Relaxed structures: HfTaN2

Films of HfTaN2 with (11-20) faces were cut to different thicknesses. Each has the bulk's composition, and bare surfaces. The in-plane lattice was held at the bulk's, and all atoms relaxed.

HfTaN2 (P-6m2), relaxed in LDA (Quantum ESPRESSO):
{"group": "P-6m2", "cell": {"a": 2.996, "c": 5.477}, "sites": [["Hf", "1f", "2/3", "1/3", 0.5], ["N", "2g", 0, 0, 0.2414], ["Ta", "1c", "1/3", "2/3", 0]]}

The (11-20) surface of HfTaN2 (P-6m2), 4.5 Å film, relaxed in LDA (Quantum ESPRESSO):
12
Lattice="5.4767 0 0 0 5.1892 0 0 0 15.9984" pbc="T T F"
Hf 2.738 4.082 6.537
Ta 0 1.139 6.643
N 1.332 2.588 6.587
N 4.145 2.588 6.587
Hf 2.738 1.63 7.999
Ta 0 3.585 7.999
N 1.365 5.159 7.999
N 4.112 5.159 7.999
Ta 0 1.139 9.356
N 1.332 2.588 9.411
N 4.145 2.588 9.411
Hf 2.738 4.082 9.462

The (11-20) surface of HfTaN2 (P-6m2), 6.0 Å film, relaxed in LDA (Quantum ESPRESSO):
16
Lattice="5.4767 0 0 0 5.1892 0 0 0 17.4976" pbc="T T F"
Hf 2.738 4.09 6.517
Ta 0 1.115 6.638
N 1.327 2.595 6.592
N 4.15 2.595 6.592
N 1.336 5.18 7.937
N 4.141 5.18 7.937
Hf 2.738 1.662 7.968
Ta 0 3.529 7.99
Ta 0 0.934 9.508
Hf 2.738 4.256 9.53
N 1.336 2.586 9.561
N 4.141 2.586 9.561
N 1.327 0 10.905
N 4.15 0 10.905
Ta 0 3.71 10.859
Hf 2.738 1.495 10.981

The (11-20) surface of HfTaN2 (P-6m2), 7.5 Å film, relaxed in LDA (Quantum ESPRESSO):
20
Lattice="5.4767 0 0 0 5.1892 0 0 0 18.9969" pbc="T T F"
Hf 2.738 4.097 6.497
Ta 0 1.099 6.625
N 1.318 2.602 6.593
N 4.159 2.602 6.593
Hf 2.738 1.677 7.938
Ta 0 3.521 8.008
N 1.333 5.187 7.952
N 4.143 5.187 7.952
Ta 0 0.888 9.498
N 1.324 2.59 9.498
N 4.152 2.59 9.498
Hf 2.738 4.258 9.498
Ta 0 3.521 10.989
N 1.333 5.187 11.045
N 4.143 5.187 11.045
Hf 2.738 1.677 11.059
Ta 0 1.099 12.372
N 1.318 2.602 12.404
N 4.159 2.602 12.404
Hf 2.738 4.097 12.5

The (11-20) surface of HfTaN2 (P-6m2), 9.0 Å film, relaxed in LDA (Quantum ESPRESSO):
24
Lattice="5.4767 0 0 0 5.1892 0 0 0 20.4961" pbc="T T F"
Hf 2.738 4.093 6.49
Ta 0 1.096 6.637
N 1.322 2.597 6.583
N 4.155 2.597 6.583
Hf 2.738 1.685 7.941
Ta 0 3.515 8.003
N 1.335 5.188 7.952
N 4.142 5.188 7.952
Ta 0 0.881 9.508
N 1.325 2.598 9.511
N 4.151 2.598 9.511
Hf 2.738 4.292 9.469
N 1.325 0.003 10.985
N 4.151 0.003 10.985
Hf 2.738 1.697 11.027
Ta 0 3.475 10.988
Ta 0 0.92 12.494
N 1.335 2.593 12.544
N 4.142 2.593 12.544
Hf 2.738 4.279 12.555
N 1.322 0.002 13.913
N 4.155 0.002 13.913
Ta 0 3.691 13.859
Hf 2.738 1.498 14.006
